Relaxed structures: SrO2

In SrO2, every Sr atom was replaced by Ca or Ba. Each began in the structure of SrO2, and the atoms and the lattice relaxed within its symmetry.

SrO2 (Cmcm), relaxed in PBEsol:
{"group": "Cmcm", "cell": {"a": 5.158, "b": 8.15, "c": 4.859}, "sites": [["O", "8g", 0.144, 0.1336, 0.25], ["Sr", "4c", 0, 0.1618, 0.75]]}

CaO2 (Cmcm), relaxed in PBEsol:
{"group": "Cmcm", "cell": {"a": 4.516, "b": 8.113, "c": 4.538}, "sites": [["Ca", "4c", 0, 0.1488, 0.75], ["O", "8g", 0.1648, 0.1288, 0.25]]}

BaO2 (Cmcm), relaxed in PBEsol:
{"group": "Cmcm", "cell": {"a": 5.994, "b": 7.72, "c": 5.164}, "sites": [["Ba", "4c", 0, 0.189, 0.75], ["O", "8g", 0.123, 0.1416, 0.25]]}

CaO2 (Cmcm), held on the lattice of SrO2, relaxed in PBEsol:
{"group": "Cmcm", "cell": {"a": 5.158, "b": 8.15, "c": 4.859}, "sites": [["Ca", "4c", 0, 0.1494, 0.75], ["O", "8g", 0.1453, 0.1318, 0.25]]}
